Relaxed structures: CdTe

In CdTe, every Cd atom was replaced by Mg, Zn, Hg or Pb. Each began in the structure of CdTe, and the atoms and the lattice relaxed within its symmetry.

CdTe (P63mc), relaxed in BLYP (SIESTA):
{"group": "P6_3mc", "cell": {"a": 4.785, "c": 7.835}, "sites": [["Cd", "2b", "1/3", "2/3", 0.0001], ["Te", "2b", "1/3", "2/3", 0.3749]]}

MgTe (P63mc), relaxed in BLYP (SIESTA):
{"group": "P6_3mc", "cell": {"a": 4.68, "c": 7.632}, "sites": [["Mg", "2b", "1/3", "2/3", 0.9996], ["Te", "2b", "1/3", "2/3", 0.3754]]}

ZnTe (P63mc), relaxed in BLYP (SIESTA):
{"group": "P6_3mc", "cell": {"a": 4.481, "c": 7.356}, "sites": [["Te", "2b", "1/3", "2/3", 0.3748], ["Zn", "2b", "1/3", "2/3", 0.0002]]}

HgTe (P63mc), relaxed in BLYP (SIESTA):
{"group": "P6_3mc", "cell": {"a": 4.807, "c": 7.849}, "sites": [["Hg", "2b", "1/3", "2/3", 0.9996], ["Te", "2b", "1/3", "2/3", 0.3754]]}

PbTe (P63/mmc), unstable to distortion according to a learned potential, relaxed in PBEsol (VASP):
{"group": "P6_3/mmc", "cell": {"a": 5.433, "c": 6.492}, "sites": [["Pb", "2d", "1/3", "2/3", 0.75], ["Te", "2c", "1/3", "2/3", 0.25]]}

PbTe (P63/mmc), unstable to distortion according to a learned potential, relaxed in PBE (GPAW):
{"group": "P6_3/mmc", "cell": {"a": 5.519, "c": 6.607}, "sites": [["Pb", "2d", "1/3", "2/3", 0.75], ["Te", "2c", "1/3", "2/3", 0.25]]}

PbTe (P63/mmc), unstable to distortion according to a learned potential, relaxed in BLYP (SIESTA):
{"group": "P6_3/mmc", "cell": {"a": 5.656, "c": 6.803}, "sites": [["Pb", "2d", "1/3", "2/3", 0.75], ["Te", "2c", "1/3", "2/3", 0.25]]}

HgTe (P63mc), held on the lattice of CdTe, relaxed in PBE (GPAW):
{"group": "P6_3mc", "cell": {"a": 4.66, "c": 7.643}, "sites": [["Hg", "2b", "1/3", "2/3", 0.0002], ["Te", "2b", "1/3", "2/3", 0.3748]]}

HgTe (P63mc), held on the lattice of CdTe, relaxed in BLYP (SIESTA):
{"group": "P6_3mc", "cell": {"a": 4.784, "c": 7.838}, "sites": [["Hg", "2b", "1/3", "2/3", 0], ["Te", "2b", "1/3", "2/3", 0.375]]}
